Relaxed structures: GaSe

Sheets with different numbers of (0001) layers were taken from layered GaSe, stacked as in the bulk. Each sheet stands free in vacuum, and its atoms and in-plane lattice relaxed.

GaSe (P63mc), relaxed in PBEsol+D3(BJ) (GPAW):
{"group": "P6_3mc", "cell": {"a": 3.72, "c": 30.949}, "sites": [["Ga", "2a", 0, 0, 0.0405], ["Ga", "2a", 0, 0, 0.4622], ["Ga", "2b", "1/3", "2/3", 0.2114], ["Ga", "2b", "1/3", "2/3", 0.2897], ["Se", "2a", 0, 0, 0.1731], ["Se", "2a", 0, 0, 0.3281], ["Se", "2b", "1/3", "2/3", 0.4238], ["Se", "2b", "1/3", "2/3", 0.5789]]}

A sheet of GaSe (P63mc), 1 layer, relaxed in PBEsol+D3(BJ) (GPAW):
4
Lattice="3.7182 0 0 -1.8591 3.2201 0 0 0 17.8129" pbc="T T F"
Se 0 2.147 6.499
Ga 0 0 7.692
Ga 0 0 10.12
Se 0 2.147 11.314

A sheet of GaSe (P63mc), 2 layers, relaxed in PBEsol+D3(BJ) (GPAW):
8
Lattice="3.7195 0 0 -1.8598 3.2212 0 0 0 25.8178" pbc="T T F"
Se 0 2.147 6.632
Ga 0 0 7.825
Ga 0 0 10.251
Se 0 2.147 11.441
Se 0 0 14.378
Ga 1.86 1.074 15.567
Ga 1.86 1.074 17.993
Se 0 0 19.185

A sheet of GaSe (P63mc), 3 layers, relaxed in PBEsol+D3(BJ) (GPAW):
12
Lattice="3.7187 0 0 -1.8594 3.2205 0 0 0 33.8631" pbc="T T F"
Se 0 2.147 6.768
Ga 0 0 7.96
Ga 0 0 10.386
Se 0 2.147 11.577
Se 0 0 14.509
Ga 1.859 1.074 15.697
Ga 1.859 1.074 18.121
Se 0 0 19.31
Se 1.859 1.074 22.288
Ga 0 0 23.479
Ga 0 0 25.905
Se 1.859 1.074 27.098
